Relaxed structures: Se17Cl

A second Cl atom was put on Se sites at different distances from the first, in Cl-doped Se. All runs used one cell of 18 atoms, in which the atoms and the lattice relaxed.

Se17Cl (C2), relaxed in PBE (VASP):
{"group": "C2", "cell": {"a": 7.828, "b": 13.387, "c": 10.305, "beta": 91.51}, "sites": [["Cl", "2a", 0, 0.0318, 0], ["Se", "2a", 0, 0.4161, 0], ["Se", "2a", 0, 0.7417, 0], ["Se", "2b", 0, 0.0852, 0.5], ["Se", "2b", 0, 0.4165, 0.5], ["Se", "2b", 0, 0.7368, 0.5], ["Se", "4c", 0.0827, 0.9627, 0.3417], ["Se", "4c", 0.1051, 0.3055, 0.3347], ["Se", "4c", 0.1081, 0.6321, 0.8362], ["Se", "4c", 0.1095, 0.6283, 0.3329], ["Se", "4c", 0.1107, 0.3066, 0.8365], ["Se", "4c", 0.141, 0.9507, 0.8069]]}

Se8Cl (P1), close pair, relaxed in PBE (VASP):
18
Lattice="7.8283 4.576 0.0011 -0.7383 -7.9109 -0.0076 0.0083 -0.0423 -10.0142" pbc="T T T"
Se 1.568 -4.829 -10.016
Se 4.541 -0.546 -9.91
Se 3.086 -3.92 -8.399
Se 6.128 0.455 -8.384
Cl 1.262 0.417 -7.988
Se 1.636 -3.052 -6.726
Se 6.68 -2.209 -6.595
Se 4.707 1.207 -6.648
Se 7.316 3.917 -5.058
Se 1.549 -4.733 -5.031
Se 4.686 -0.577 -5.013
Se 3.036 -3.871 -3.366
Se 0.896 0.088 -3.278
Se 6.11 0.304 -3.281
Se 6.446 -2.337 -1.757
Se 1.561 -3.084 -1.671
Se 4.477 1.067 -1.657
Cl 6.771 3.772 -0.406

Se8Cl (P1), middle pair, relaxed in PBE (VASP):
18
Lattice="6.9048 5.2228 0.4309 0.1465 -10.5671 -0.3792 -0.3561 -0.6723 -9.812" pbc="T T T"
Se 3.905 -0.855 -9.361
Cl 0.605 -1.877 -8.737
Se 5.728 -0.389 -7.925
Se 3.856 -5.093 -7.624
Se 5.675 -4.137 -6.497
Se 1.837 -4.703 -6.434
Se 4.797 1.197 -6.411
Se 1.516 -6.659 -5.157
Se 6.653 4.64 -4.976
Se 4.076 -0.198 -4.657
Se 0.46 -10.274 -3.685
Se 2.951 -6.218 -3.264
Se 5.776 -0.005 -3.003
Se 5.777 -5.603 -1.543
Se 1.686 -5.473 -1.483
Se 4.548 1.308 -1.381
Cl 1.118 -7.307 -0.353
Se 6.377 3.054 -0.016

Se8Cl (C2), far pair, relaxed in PBE (VASP):
{"group": "C2", "cell": {"a": 7.183, "b": 16.767, "c": 10.077, "beta": 91.44}, "sites": [["Cl", "2b", 0, 0.0069, 0.5], ["Cl", "2b", 0, 0.29, 0.5], ["Se", "2a", 0, 0.2742, 0], ["Se", "2a", 0, 0.6249, 0], ["Se", "2a", 0, 0.8584, 0], ["Se", "2b", 0, 0.6251, 0.5], ["Se", "4c", 0.0906, 0.3696, 0.1683], ["Se", "4c", 0.1005, 0.0211, 0.7364], ["Se", "4c", 0.1115, 0.7131, 0.1726], ["Se", "4c", 0.1263, 0.7123, 0.6644], ["Se", "4c", 0.1404, 0.9664, 0.1434], ["Se", "4c", 0.1607, 0.3778, 0.6875]]}
